Computed properties of SrMgAsI (R-3m)

SrMgAsI was modelled from CaZnAsI (R-3m) by replacing Ca by Sr, then replacing Zn by Mg.

How was it computed?
Our DFT code relaxed the cell in r2SCAN+D3(BJ), with our DFT code's soft PAW datasets, plane waves to 500 eV, Gaussian smearing of 0.02 eV. A copy was also relaxed with the hybrid HSE06+D3(BJ) (our DFT code) and rVV10 (our DFT code).

Computing times, on virtual CPUs of a shared AMD EPYC server
Method | k-points | One run
r2SCAN+D3(BJ) (our DFT code) | 6×6×6 | 70 s on 1 CPU
r2SCAN+D3(BJ) (VASP) | 6×6×6 | not given
rVV10 (our DFT code) | 6×6×6 | 47 s on 1 CPU
r2SCAN+rVV10 (VASP) | 6×6×6 | not given
HISS (our DFT code) | 4×4×4 | 1.8 min on 2 CPUs
HSE06+D3(BJ) (our DFT code) | 4×4×4 | 99 s on 2 CPUs
One run is the wall time to compute the 8-atom cell from scratch, at fixed geometry with those k-points, plus any analysis of its bands, orbitals and charges, which differs between methods. Semilocal runs correct the energies, forces and stresses of HSE06+D3(BJ) (our DFT code) for a coarse k-mesh, and a single run's time leaves them out.

Spin-orbit coupling is left out of the properties listed below, though the crystal holds I. The formation energy's elemental references include the I2 molecule. HSE06+D3(BJ) (our DFT code): In tests on layered crystals, this functional made a layer's own lattice about 1% too small, and put the layers about 3% too close. The HSE06+D3(BJ) k-mesh is coarse, which can put its gap about 0.1 eV off.

Where are the atoms?
The crystal is trigonal (R-3m). Its primitive cell in POSCAR format:
SrMgAsI
1.0
-2.2305 3.8633 0
2.2305 3.8633 0
-2.2305 -1.2878 -14.6977
Sr Mg As I
2 2 2 2
Direct
0.0831 0.8338 0.7508
0.9169 0.1662 0.2492
0.3119 0.3761 0.0642
0.6881 0.6239 0.9358
0.3729 0.2543 0.8814
0.6271 0.7457 0.1186
0.206 0.5879 0.3819
0.794 0.4121 0.6181

What does the calculation predict?
Property | Method and value
Band gap (eV) | r2SCAN+D3(BJ) gives 2.17, HSE06+D3(BJ) gives 2.40, rVV10 gives 1.76
Formation energy (eV/atom) | r2SCAN+D3(BJ) gives −1.542, HSE06+D3(BJ) gives −1.528, rVV10 gives −1.364
Volume per atom (Å³) | r2SCAN+D3(BJ) gives 31.66, HSE06+D3(BJ) gives 30.16, rVV10 gives 32.26
Bulk modulus (GPa) | rVV10 gives 26

In r2SCAN+D3(BJ) the gap is indirect; the valence edge is mainly As p.

What is known of its stability?
At 0 K, r2SCAN+D3(BJ) finds no imaginary vibration at the zone centre.